Relaxed structures: Mn2CoSi

One point defect at a time was put into Mn2CoSi: Mn vacancy (next to 4 Mn and 4 Si); Co vacancy. The perfect cell has 32 atoms. Its lattice was held, and the atoms relaxed.

A neutral Mn vacancy (next to 4 Mn and 4 Si) in Mn2CoSi (F-43m), 32-atom cell, spin-polarized, relaxed in PBE (Quantum ESPRESSO) (doubtful):
{"group": "F-43m", "cell": {"a": 11.241}, "sites": [["Co", "4c", 0.25, 0.25, 0.25], ["Co", "4d", 0.25, 0.25, 0.75], ["Co", "24f", 0, 0, 0.2537], ["Mn", "4b", 0, 0, 0.5], ["Mn", "16e", 0.1205, 0.1205, 0.1205], ["Mn", "16e", 0.1257, 0.1257, 0.6257], ["Mn", "24g", 0.0019, 0.25, 0.75], ["Si", "16e", 0.1201, 0.1201, 0.8799], ["Si", "16e", 0.1257, 0.1257, 0.3743]]}

A neutral Co vacancy in Mn2CoSi (F-43m), 32-atom cell, spin-polarized, relaxed in PBE (Quantum ESPRESSO) (doubtful):
{"group": "F-43m", "cell": {"a": 11.241}, "sites": [["Co", "4c", 0.25, 0.25, 0.25], ["Co", "24f", 0, 0, 0.251], ["Mn", "4a", 0, 0, 0], ["Mn", "4b", 0, 0, 0.5], ["Mn", "16e", 0.1251, 0.1251, 0.1251], ["Mn", "16e", 0.1345, 0.1345, 0.6345], ["Mn", "24g", 0.0034, 0.25, 0.25], ["Si", "16e", 0.1226, 0.1226, 0.3774], ["Si", "16e", 0.1267, 0.1267, 0.8733]]}
